Monoclinic HgCoF5 from first principles

The starting structure is that of MgCuF5 (P21/c), with Cu replaced by Co, and Mg replaced by Hg.

Method
VASP relaxed the atoms and the lattice in PBE+U, with PBE PAW potentials (F, Co, Hg), a 520 eV cutoff, Gaussian smearing of 0.05 eV, U = 3.32 eV on Co d and 5×2×3 k-points along the computed cell's own vectors. r2SCAN was run once at that geometry, with no U, from the same starting spins. The spins are collinear and spin–orbit coupling is left out, so no moment has an orbital part. An atom's moment is the part within a sphere round it, so the atoms' moments needn't add up to the cell's. In a test, such moments on V to Ni lay typically 0.2 to 0.4 μB from measured ordered moments. In a test, a search of spin orders like the one below ended with antiparallel spins for three in four known antiferromagnets, and with parallel ones for seven in eight ferromagnets.

Computing times, on virtual CPUs of a shared Intel Xeon server
Method | k-points | Work | Runs | Total CPU time
PBE+U (VASP) | 5×2×3 | 1 cell of 28 atoms, relaxed | 19 | 33 h
r2SCAN (VASP) | 5×2×3 | 1 cell of 28 atoms, fixed geometry | 1 | 14 h
A total includes any relaxation, mostly from another method's geometry, and further runs for band edges, spin states, other properties or references, whose cells and meshes can differ.

The PBE+U formation energy is against the pure elements, each relaxed by the same method but with no U on Co. It includes the fitted corrections of Wang et al. (2021) that the Materials Project uses: −0.462 eV for each F and −1.638 eV for each Co. In a test on known compounds, such values lay typically 0.05 eV per atom from measured enthalpies, and over 0.18 in one case of ten. It doesn't show whether the crystal is stable against other compounds.

Results
Property | Method and value
Net spin moment of the 28-atom cell | PBE+U gives 0.00 μB, r2SCAN gives 0.00 μB
Formation energy | PBE+U gives −1.983 eV/atom
Volume | PBE+U gives 14.75 Å³ per atom

In PBE+U the state given has antiparallel spins that cancel, and a gap at the computed k-points. Its spins started with sizes of 4 μB on Co. The crystal was first relaxed from a start with parallel spins, and two other patterns of signs were then tried at that geometry. The lower lay 47 meV per atom of Co below the first state, so it was relaxed in its turn and is the one given. The first had parallel spins, with a net moment of 16.00 μB for this cell. An order that wasn't tried may lie lower. The same was done from low starting moments on Co, which ended 98 meV per atom higher, with no moment on Co. The relaxation kept the symmetry of the atoms and their starting spins. Any distortions of under 0.02 Å were then averaged out.

Structure
The crystal is monoclinic (P21/c). Its 28-atom cell in JSON:
{"lattice_angstrom": [[5.5195, 0.0, 0.0292], [0.0, 10.2648, 0.0], [-2.5595, 0.0, 7.2757]], "species": ["F", "F", "F", "F", "F", "F", "F", "F", "F", "F", "F", "F", "F", "F", "F", "F", "F", "F", "F", "F", "Co", "Co", "Co", "Co", "Hg", "Hg", "Hg", "Hg"], "fractional": [[0.3923, 0.8749, 0.4477], [0.6077, 0.3749, 0.0523], [0.6077, 0.1251, 0.5523], [0.3923, 0.6251, 0.9477], [0.3344, 0.6171, 0.491], [0.6656, 0.1171, 0.009], [0.6656, 0.3829, 0.509], [0.3344, 0.8829, 0.991], [0.1129, 0.3947, 0.1888], [0.8871, 0.8947, 0.3112], [0.8871, 0.6053, 0.8112], [0.1129, 0.1053, 0.6888], [0.1885, 0.1423, 0.1256], [0.8115, 0.6423, 0.3744], [0.8115, 0.8577, 0.8744], [0.1885, 0.3577, 0.6256], [0.1237, 0.7042, 0.1597], [0.8763, 0.2042, 0.3403], [0.8763, 0.2958, 0.8403], [0.1237, 0.7958, 0.6597], [0.0971, 0.7539, 0.4033], [0.9029, 0.2539, 0.0967], [0.9029, 0.2461, 0.5967], [0.0971, 0.7461, 0.9033], [0.5295, 0.0206, 0.2594], [0.4705, 0.5206, 0.2406], [0.4705, 0.9794, 0.7406], [0.5295, 0.4794, 0.7594]]}

Spin moments in μB, in the same order of atoms:
PBE+U: 0.07 0.07 −0.07 −0.07 0.13 0.13 −0.13 −0.13 0.16 0.16 −0.15 −0.15 0.09 0.09 −0.09 −0.09 −0.01 −0.01 0.01 0.01 3.23 3.23 −3.23 −3.23 0.03 0.03 −0.03 −0.03
r2SCAN: 0.07 0.07 −0.07 −0.07 0.14 0.14 −0.14 −0.14 0.17 0.17 −0.17 −0.17 0.10 0.10 −0.10 −0.10 −0.01 −0.01 0.01 0.01 3.20 3.20 −3.20 −3.20 0.02 0.02 −0.02 −0.02